Computed properties of Fe9NiPtPd (Pm)

This crystal was modelled from Fe9CoPtPd (Pm; itself made from Fe3Pt by substitution) by replacing Co by Ni.

How was it computed?
VASP relaxed the cell in PBEsol, with PBE PAW potentials (Fe, Ni, Pd, Pt), a 500 eV cutoff, Gaussian smearing of 0.1 eV. That geometry also served for MS2 (VASP). A copy was also relaxed with the machine-learned potential PET-OMat-S.

Computing times, on virtual CPUs of a shared AMD EPYC server
Method | k-points | One run
PBEsol (VASP) | 6×8×4 | 3 min on 16 CPUs
MS2 (VASP) | 6×8×4 | 9.1 min on 16 CPUs
PET-OMat-S | n/a | under 1 s on 1 CPU
One run is the wall time to compute the 12-atom cell from scratch, at fixed geometry with those k-points, plus any analysis of its bands, orbitals and charges, which differs between methods.

Bulk Fe9NiPtPd was computed with parallel spins. At its relaxed geometry under PBEsol, one antiparallel start ends about 260 meV per magnetic atom higher, and no other order was tried.

Where are the atoms?
Monoclinic, Pm (No. 6), with a = 5.023 Å, b = 3.893 Å, c = 7.438 Å, β = 97.6°
Fe 1b (0.999, 1/2, 0), 1a (0.348, 0, 0.156), 1a (0.839, 0, 0.162), 1b (0.674, 1/2, 0.323), 1a (0.000, 0, 0.500), 1a (0.502, 0, 0.500), 1b (0.328, 1/2, 0.678), 1a (0.651, 0, 0.844), 1a (0.159, 0, 0.837)
Ni 1b (0.499, 1/2, 0.999)
Pd 1b (0.822, 1/2, 0.668)
Pt 1b (0.179, 1/2, 0.333)

What does the calculation predict?
Method | Formation energy (eV/atom) | Spin moment per atom (μB) | Volume per atom (Å³) | Bulk modulus (GPa)
PBEsol | 0.046 | 2.11 | 12.01 | n/a
PET-OMat-S | 0.012 | n/a | 12.51 | 142
MS2 | n/a | 2.22 | n/a | n/a

It has no band gap in PBEsol, and the states at the Fermi level are mainly Fe d. The force field EAM has no result, as it relaxes the crystal to another structure.

What is known of its stability?
At 0 K, PET-OMat-S finds no imaginary vibration in a supercell of 48 atoms. In PBEsol it is unstable against its elements.